Trigonal In2Ga4P3As3 from first principles

The starting structure is that of GaAs (P6_3mc), with 1/2 of the As replaced by P and 1/3 of the Ga replaced by In in one ordered arrangement.

We optimised the atoms and lattice with plane-wave PBE in VASP, keeping the symmetry. We then ran LAK (VASP) on the result. For comparison we relaxed it with the machine-learned potential PET-OMat-S.

Computing times, on virtual CPUs of a shared server
Method | k-points | One run
PBE (VASP) | 7×7×1 | 4.5 min on 1 CPU
LAK (VASP) | 7×7×1 | 26 min on 1 CPU
PET-OMat-S | n/a | under 1 s on 1 CPU
One run is the wall time to compute the 12-atom cell from scratch, at fixed geometry with those k-points, plus any analysis of its bands, orbitals and charges, which differs between methods.

The formation energy's elemental references include orthorhombic P.

The crystal is trigonal, P3m1 (No. 156), with a = 4.066 Å, c = 20.258 Å. Its sites are P 1c (2/3, 1/3, 0.8689), 1b (1/3, 2/3, 0.7135), 1b (1/3, 2/3, 0.0243); Ga 1c (2/3, 1/3, 0.6772), 1b (1/3, 2/3, 0.8323), 1b (1/3, 2/3, 0.5125), 1c (2/3, 1/3, 0.9875); As 1c (2/3, 1/3, 0.5535), 1b (1/3, 2/3, 0.3896), 1c (2/3, 1/3, 0.2054); In 1c (2/3, 1/3, 0.3360), 1b (1/3, 2/3, 0.1514).

Property | Method and value
Band gap (eV) | PBE gives 0.00, LAK gives 0.38
Formation energy (eV/atom) | PBE gives −0.275, PET-OMat-S gives −0.277
Volume per atom (Å³) | PBE gives 24.17, PET-OMat-S gives 24.17
Bulk modulus (GPa) | PET-OMat-S gives 60
Harmonic-mean electron mass (m_e) | LAK gives 0.196
Harmonic-mean hole mass (m_e) | LAK gives 0.23

It has no band gap in PBE.

At 0 K, PET-OMat-S finds no imaginary vibration in a supercell of 48 atoms.